Relaxed structures: NbW2MoSe8

Biaxial strain was applied to NbW2MoSe8 in the (010) plane. Positive strain is tensile. Indices refer to the conventional cell of the ordered crystal (Imm2). On the hexagonal axes of the simpler crystal in which Nb and Mo aren't told apart, (010) is of the type {0001}. The atoms and the rest of the lattice relaxed, so that the only stress is the imposed one.

NbW2MoSe8 (Imm2), +0.75% biaxial strain in the (010) plane, relaxed in PBE+D3(BJ) (VASP):
{"group": "Imm2", "cell": {"a": 3.341, "b": 25.164, "c": 5.791}, "sites": [["Mo", "2a", 0, 0, 0.6638], ["Nb", "2b", 0, 0.5, 0.6701], ["Se", "4d", 0, 0.0674, 0.3368], ["Se", "4d", 0, 0.184, 0.6666], ["Se", "4d", 0, 0.3161, 0.6667], ["Se", "4d", 0, 0.4341, 0.3294], ["W", "4d", 0, 0.25, 0.3334]]}

NbW2MoSe8 (Imm2), +1.5% biaxial strain in the (010) plane, relaxed in PBE+D3(BJ) (VASP):
{"group": "Imm2", "cell": {"a": 3.366, "b": 25.091, "c": 5.834}, "sites": [["Mo", "2a", 0, 0, 0.3362], ["Nb", "2b", 0, 0.5, 0.3298], ["Se", "4d", 0, 0.0672, 0.663], ["Se", "4d", 0, 0.1841, 0.3334], ["Se", "4d", 0, 0.3159, 0.3333], ["Se", "4d", 0, 0.4343, 0.6707], ["W", "4d", 0, 0.25, 0.6666]]}

NbW2MoSe8 (Imm2), +2.25% biaxial strain in the (010) plane, relaxed in PBE+D3(BJ) (VASP):
{"group": "Imm2", "cell": {"a": 3.391, "b": 25.018, "c": 5.877}, "sites": [["Mo", "2a", 0, 0, 0.3361], ["Nb", "2b", 0, 0.5, 0.3298], ["Se", "4d", 0, 0.067, 0.6628], ["Se", "4d", 0, 0.1843, 0.3335], ["Se", "4d", 0, 0.3157, 0.3334], ["Se", "4d", 0, 0.4345, 0.6707], ["W", "4d", 0, 0.25, 0.6667]]}

NbW2MoSe8 (Imm2), +2.25% biaxial strain in the (010) plane, other dimensions held, relaxed in PBE+D3(BJ) (VASP):
{"group": "Imm2", "cell": {"a": 3.391, "b": 25.238, "c": 5.877}, "sites": [["Mo", "2a", 0, 0, 0.3362], ["Nb", "2b", 0, 0.5, 0.3297], ["Se", "4d", 0, 0.0665, 0.6628], ["Se", "4d", 0, 0.1848, 0.3334], ["Se", "4d", 0, 0.3152, 0.3333], ["Se", "4d", 0, 0.435, 0.6708], ["W", "4d", 0, 0.25, 0.6667]]}
